Relaxed structures: In2AsSb

In In2AsSb, every As atom was replaced by N or P. Each began in the structure of In2AsSb, and the atoms and the lattice relaxed within its symmetry.

In2NSb (P4/mmm), unstable to distortion according to a learned potential, relaxed in PBEsol (VASP):
{"group": "P4/mmm", "cell": {"a": 3.929, "c": 5.482}, "sites": [["In", "1b", 0, 0, 0.5], ["In", "1c", 0.5, 0.5, 0], ["N", "1d", 0.5, 0.5, 0.5], ["Sb", "1a", 0, 0, 0]]}

In2PSb (P4/mmm), held on the lattice of In2AsSb, relaxed in PBEsol (VASP):
{"group": "P4/mmm", "cell": {"a": 4.152, "c": 5.843}, "sites": [["In", "1b", 0, 0, 0.5], ["In", "1c", 0.5, 0.5, 0], ["P", "1d", 0.5, 0.5, 0.5], ["Sb", "1a", 0, 0, 0]]}
